Crystal record: Sn2Ge8S2TeSe7 (Pm)

Sn2Ge8S2TeSe7 was derived from SnGe4SSe4 (R3m; itself made from GeSe by substitution) by replacing 12.5% of the Se by Te in an ordered pattern.

We optimised the atoms and lattice with plane-wave PBEsol in GPAW, keeping the symmetry. We then ran r2SCAN (VASP) on the result. For comparison we relaxed it with the machine-learned potential PET-OMat-S.

Computing times, on virtual CPUs of a shared Intel Xeon server
Method | k-points | One run
PBEsol (GPAW) | 5×3×1 | 12 min on 2 CPUs
r2SCAN (VASP) | 5×3×1 | not given
HSE06 (VASP) | 3×2×1 | not given
PET-OMat-S | n/a | under 1 s on 1 CPU
One run is the wall time to compute the 20-atom cell from scratch, at fixed geometry with those k-points, plus any analysis of its bands, orbitals and charges, which differs between methods.

Spin-orbit coupling is left out of the properties listed below, though the crystal holds Te. The formation energy's elemental references include the S8 molecule.

The crystal is monoclinic (Pm). Its primitive cell in POSCAR format:
Sn2Ge8S2TeSe7
1.0
-1.9827 -3.4342 0
-5.9549 3.4381 -0.0234
1.9332 -1.1162 -16.6427
S Ge Te Se Sn
2 8 1 7 2
Direct
0 0.6919 0.0981
0.5 0.1953 0.1012
0.5 0.8907 0.2034
0 0.4194 0.2059
0 0.8063 0.4106
0.5 0.312 0.4136
0 0.2109 0.6063
0.5 0.7075 0.6071
0.5 0.1046 0.8011
0 0.609 0.8011
0 0.0954 0.2959
0.5 0.5936 0.2929
0.5 0.9931 0.4931
0 0.4934 0.498
0 0.8921 0.6905
0.5 0.3926 0.6899
0 0.2906 0.8845
0.5 0.7922 0.8849
0 0.0081 0.0121
0.5 0.5011 0.0099

At 0 K, PET-OMat-S finds no imaginary vibration in a supercell of 80 atoms. Its PBEsol energy of mixing from SnGe4SSe4 and SnGe4STe4 in the R3m structure is +5 meV/atom.

Property | Method and value
Band gap (eV) | r2SCAN gives 0.05
Formation energy (eV/atom) | PBEsol gives −0.274, PET-OMat-S gives −0.248
Volume per atom (Å³) | PBEsol gives 22.70, PET-OMat-S gives 24.73
Bulk modulus (GPa) | PET-OMat-S gives 33